Relaxed structures: HfTiN2Cl2

Sheets with different numbers of (001) layers were taken from layered HfTiN2Cl2, stacked as in the bulk. Indices refer to the conventional cell of the ordered crystal (P21/m). Each sheet stands free in vacuum, and its atoms and in-plane lattice relaxed.

A sheet of HfTiN2Cl2 (P21/m), 1 layer, relaxed in PBE+D3(BJ) (VASP):
12
Lattice="3.3731 0 0 0 8.0152 0 0 0 18.67" pbc="T T F"
Cl 0.843 3.022 6.485
Cl 0.843 6.997 6.763
Hf 2.53 3.006 8.413
Ti 2.53 7.023 8.594
N 2.53 0.958 8.949
N 2.53 5.051 9.006
N 0.843 2.965 9.664
N 0.843 7.057 9.721
Ti 0.843 0.992 10.076
Hf 0.843 5.01 10.257
Cl 2.53 1.018 11.907
Cl 2.53 4.993 12.185

A sheet of HfTiN2Cl2 (P21/m), 2 layers, relaxed in PBE+D3(BJ) (VASP):
24
Lattice="3.3735 0 0 0 8.0196 0 0 0 26.5983" pbc="T T F"
Cl 0.843 3.02 6.479
Cl 0.843 7.009 6.771
Hf 2.53 3.007 8.407
Ti 2.53 7.031 8.601
N 2.53 0.961 8.95
N 2.53 5.055 8.997
N 0.843 2.967 9.655
N 0.843 7.064 9.73
Ti 0.843 0.998 10.076
Hf 0.843 5.01 10.248
Cl 2.53 1.05 11.901
Cl 2.53 4.957 12.164
Cl 0.843 7.113 14.434
Cl 0.843 3.001 14.698
Hf 2.53 7.06 16.35
Ti 2.53 3.053 16.523
N 2.53 1.084 16.943
N 2.53 5.006 16.869
N 0.843 3.09 17.648
N 0.843 7.015 17.602
Ti 0.843 5.04 17.998
Hf 0.843 1.043 18.192
Cl 2.53 5.061 19.828
Cl 2.53 1.031 20.119
